Relaxed structures: Zr2CN

In Zr2CN, one Zr atom in 14 was replaced by Ti, Nb or Hf. All runs used one cell of 28 atoms, in which the atoms and the lattice relaxed.

Ti substituting for Zr in Zr2CN (R-3m), 1 in 14, relaxed in r2SCAN (VASP):
{"group": "R3", "cell": {"a": 8.657, "c": 16.071}, "sites": [["C", "3a", 0, 0, 0.0714], ["C", "9b", 0.048, 0.2385, 0.738], ["C", "9b", 0.1474, 0.713, 0.0699], ["N", "3a", 0, 0, 0.5712], ["N", "9b", 0.0461, 0.2334, 0.2393], ["N", "9b", 0.1424, 0.7141, 0.5714], ["Ti", "3a", 0, 0, 0.3266], ["Zr", "3a", 0, 0, 0.8202], ["Zr", "9b", 0.048, 0.2372, 0.4865], ["Zr", "9b", 0.0489, 0.2405, 0.9887], ["Zr", "9b", 0.1425, 0.7164, 0.3219], ["Zr", "9b", 0.1435, 0.7131, 0.8212]]}

Ti substituting for Zr in Zr2CN (R-3m), 1 in 14, relaxed in PBEsol (VASP):
{"group": "R3", "cell": {"a": 8.592, "c": 15.937}, "sites": [["C", "3a", 0, 0, 0.6428], ["C", "9b", 0.0481, 0.2386, 0.3094], ["C", "9b", 0.1477, 0.7129, 0.6412], ["N", "3a", 0, 0, 0.1427], ["N", "9b", 0.046, 0.2328, 0.8108], ["N", "9b", 0.1424, 0.7142, 0.1428], ["Ti", "3a", 0, 0, 0.8974], ["Zr", "3a", 0, 0, 0.392], ["Zr", "9b", 0.0478, 0.2373, 0.0584], ["Zr", "9b", 0.0489, 0.2404, 0.5598], ["Zr", "9b", 0.1426, 0.7163, 0.8931], ["Zr", "9b", 0.1432, 0.713, 0.3928]]}

Nb substituting for Zr in Zr2CN (R-3m), 1 in 14, relaxed in r2SCAN (VASP):
{"group": "R3", "cell": {"a": 8.67, "c": 16.09}, "sites": [["C", "3a", 0, 0, 0.6427], ["C", "9b", 0.0476, 0.2383, 0.3093], ["C", "9b", 0.1459, 0.7135, 0.6419], ["N", "3a", 0, 0, 0.1429], ["N", "9b", 0.0463, 0.2356, 0.8102], ["N", "9b", 0.1426, 0.7137, 0.143], ["Nb", "3a", 0, 0, 0.8997], ["Zr", "3a", 0, 0, 0.3915], ["Zr", "9b", 0.0477, 0.2379, 0.0583], ["Zr", "9b", 0.0483, 0.2398, 0.5599], ["Zr", "9b", 0.1416, 0.7117, 0.3918], ["Zr", "9b", 0.1433, 0.7164, 0.8933]]}

Hf substituting for Zr in Zr2CN (R-3m), 1 in 14, relaxed in r2SCAN (VASP):
{"group": "R3", "cell": {"a": 8.688, "c": 16.122}, "sites": [["C", "3a", 0, 0, 0.3572], ["C", "9b", 0.0471, 0.811, 0.0244], ["C", "9b", 0.1429, 0.4284, 0.3571], ["Hf", "3a", 0, 0, 0.1061], ["N", "3a", 0, 0, 0.8572], ["N", "9b", 0.048, 0.8097, 0.5239], ["N", "9b", 0.1458, 0.4322, 0.8562], ["Zr", "3a", 0, 0, 0.6081], ["Zr", "9b", 0.0476, 0.8095, 0.7729], ["Zr", "9b", 0.0477, 0.8096, 0.2749], ["Zr", "9b", 0.143, 0.4284, 0.1061], ["Zr", "9b", 0.1431, 0.4287, 0.6082]]}
